Mg3Zn2STe4 (R3m)

Mg3Zn2STe4 was modelled from Cd3Zn2STe4 (R3m; itself made from CdTe by substitution) by replacing Cd by Mg.

Method
Structure relaxed by r2SCAN in our DFT code. Relaxed separately: the hybrid HSE06 (our DFT code), PBEsol (our DFT code) and the machine-learned potential PET-OMAD-S.

Computing times, on virtual CPUs of a shared AMD EPYC server
Method | k-points | One run
r2SCAN (our DFT code) | 7×7×7 | 2.9 min on 1 CPU
r2SCAN (VASP) | 7×7×7 | not given
PBEsol (our DFT code) | 7×7×7 | 1.8 min on 1 CPU
HSE06 (our DFT code) | 4×4×4 | 68 s on 4 CPUs
HISS (our DFT code) | 4×4×4 | 66 s on 4 CPUs
PET-OMAD-S | n/a | under 1 s on 1 CPU
One run is the wall time to compute the 10-atom cell from scratch, at fixed geometry with those k-points, plus any analysis of its bands, orbitals and charges, which differs between methods. Semilocal runs correct the energies, forces and stresses of HSE06 (our DFT code) and HISS (our DFT code) for a coarse k-mesh, and a single run's time leaves them out.

Spin-orbit coupling is left out of the properties listed below, though the crystal holds Te. The formation energy's elemental references include the S8 molecule. The HSE06 k-mesh is coarse, which can put its gap about 0.1 eV off.

Structure
The crystal is trigonal, R3m (No. 160, hexagonal axes), with a = 4.359 Å, c = 53.896 Å. Its sites are S 3a (0, 0, 0.0534); Zn 3a (0, 0, 0.3975), 3a (0, 0, 0.7955); Mg 3a (0, 0, 0.0082), 3a (0, 0, 0.1978), 3a (0, 0, 0.6030); Te 3a (0, 0, 0.4463), 3a (0, 0, 0.8445), 3a (0, 0, 0.2494), 3a (0, 0, 0.6545).

Properties
Band gap (eV): r2SCAN gives 1.23, HSE06 gives 1.67, PBEsol gives 0.72
Formation energy (eV/atom): r2SCAN gives −0.871, HSE06 gives −0.874, PBEsol gives −0.667, PET-OMAD-S gives −0.670
Volume per atom (Å³): r2SCAN gives 29.56, HSE06 gives 29.72, PBEsol gives 29.04, PET-OMAD-S gives 29.04
Bulk modulus (GPa): PET-OMAD-S gives 41
Harmonic-mean electron mass (m_e): r2SCAN gives 0.236, HSE06 gives 0.228, PBEsol gives 0.176
Harmonic-mean hole mass (m_e): r2SCAN gives 0.39, HSE06 gives 0.38, PBEsol gives 0.32

In r2SCAN the gap is direct; the valence edge is mainly Te p.

Stability
At 0 K, PET-OMAD-S finds no imaginary vibration in a supercell of 40 atoms.